Relaxed structures: WReS4

In WReS4, every Re atom was replaced by Nb, Mo, Sn or Hf. Each began in the structure of WReS4, and the atoms and the lattice relaxed within its symmetry.

WReS4 (P-6m2), unstable to distortion according to a learned potential, relaxed in r2SCAN+D3(BJ):
{"group": "P-6m2", "cell": {"a": 3.197, "c": 12.169}, "sites": [["Re", "1d", "1/3", "2/3", 0.5], ["S", "2g", 0, 0, 0.3768], ["S", "2h", "1/3", "2/3", 0.1276], ["W", "1a", 0, 0, 0]]}

WReS4 (P-6m2), unstable to distortion according to a learned potential, relaxed in rVV10:
{"group": "P-6m2", "cell": {"a": 3.239, "c": 12.257}, "sites": [["Re", "1d", "1/3", "2/3", 0.5], ["S", "2g", 0, 0, 0.375], ["S", "2h", "1/3", "2/3", 0.1287], ["W", "1a", 0, 0, 0]]}

WHfS4 (P-6m2), relaxed in r2SCAN+D3(BJ):
{"group": "P-6m2", "cell": {"a": 3.339, "c": 12.349}, "sites": [["Hf", "1d", "1/3", "2/3", 0.5], ["S", "2g", 0, 0, 0.3703], ["S", "2h", "1/3", "2/3", 0.1219], ["W", "1a", 0, 0, 0]]}

WHfS4 (P-6m2), relaxed in rVV10:
{"group": "P-6m2", "cell": {"a": 3.385, "c": 12.358}, "sites": [["Hf", "1d", "1/3", "2/3", 0.5], ["S", "2g", 0, 0, 0.3688], ["S", "2h", "1/3", "2/3", 0.1236], ["W", "1a", 0, 0, 0]]}

WSnS4 (P-6m2), held on the lattice of WReS4, relaxed in r2SCAN+D3(BJ):
{"group": "P-6m2", "cell": {"a": 3.196, "c": 12.17}, "sites": [["S", "2g", 0, 0, 0.3638], ["S", "2h", "1/3", "2/3", 0.1272], ["Sn", "1d", "1/3", "2/3", 0.5], ["W", "1a", 0, 0, 0]]}

WSnS4 (P-6m2), held on the lattice of WReS4, relaxed in rVV10:
{"group": "P-6m2", "cell": {"a": 3.239, "c": 12.256}, "sites": [["S", "2g", 0, 0, 0.3605], ["S", "2h", "1/3", "2/3", 0.1282], ["Sn", "1d", "1/3", "2/3", 0.5], ["W", "1a", 0, 0, 0]]}
